Relaxed structures: RuGe

One point defect at a time was put into RuGe: Ge vacancy; Ru vacancy; B interstitial. The perfect cell has 32 atoms. Its lattice was held, and the atoms relaxed.

A neutral Ge vacancy in RuGe (Pm-3m), 32-atom cell, relaxed in PBE (Quantum ESPRESSO):
{"group": "Fm-3m", "cell": {"a": 12.141}, "sites": [["Ge", "4b", 0, 0, 0.5], ["Ge", "8c", 0.25, 0.25, 0.25], ["Ge", "24d", 0, 0.25, 0.25], ["Ge", "24e", 0, 0, 0.24], ["Ru", "32f", 0.1238, 0.1238, 0.3762], ["Ru", "32f", 0.1279, 0.1279, 0.1279]]}

A neutral Ru vacancy in RuGe (Pm-3m), 32-atom cell, relaxed in PBE (Quantum ESPRESSO):
{"group": "Fm-3m", "cell": {"a": 12.141}, "sites": [["Ge", "32f", 0.1228, 0.1228, 0.1228], ["Ge", "32f", 0.1263, 0.1263, 0.3737], ["Ru", "4b", 0, 0, 0.5], ["Ru", "8c", 0.25, 0.25, 0.25], ["Ru", "24d", 0, 0.25, 0.25], ["Ru", "24e", 0, 0, 0.2505]]}

A neutral B interstitial in RuGe (Pm-3m), 32-atom cell, relaxed in PBE (Quantum ESPRESSO):
{"group": "Fmm2", "cell": {"a": 12.141, "b": 12.141, "c": 12.141}, "sites": [["B", "4a", 0, 0, 0.7481], ["Ge", "8d", 0.1171, 0, 0.2481], ["Ge", "8d", 0.1255, 0, 0.4987], ["Ge", "8d", 0.1255, 0, 0.9975], ["Ge", "8d", 0.1604, 0, 0.7481], ["Ge", "16e", 0.1239, 0.25, 0.9981], ["Ge", "16e", 0.1255, 0.2494, 0.7481], ["Ru", "8c", 0, 0.1262, 0.1219], ["Ru", "8c", 0, 0.1263, 0.3744], ["Ru", "8c", 0, 0.1266, 0.8747], ["Ru", "8c", 0, 0.1266, 0.6215], ["Ru", "16e", 0.2476, 0.1271, 0.3752], ["Ru", "16e", 0.2476, 0.1271, 0.121]]}

A neutral B interstitial in RuGe (Pm-3m), 32-atom cell, relaxed in MS2 (GPAW):
{"group": "I4/mmm", "cell": {"a": 8.486, "c": 12.001}, "sites": [["B", "2b", 0, 0, 0.5], ["Ge", "4e", 0, 0, 0.117], ["Ge", "4e", 0, 0, 0.3393], ["Ge", "8g", 0, 0.5, 0.1239], ["Ge", "16m", 0.2493, 0.2493, 0.3745], ["Ru", "8i", 0, 0.2522, 0], ["Ru", "8j", 0, 0.2538, 0.5], ["Ru", "16n", 0, 0.2542, 0.2475]]}
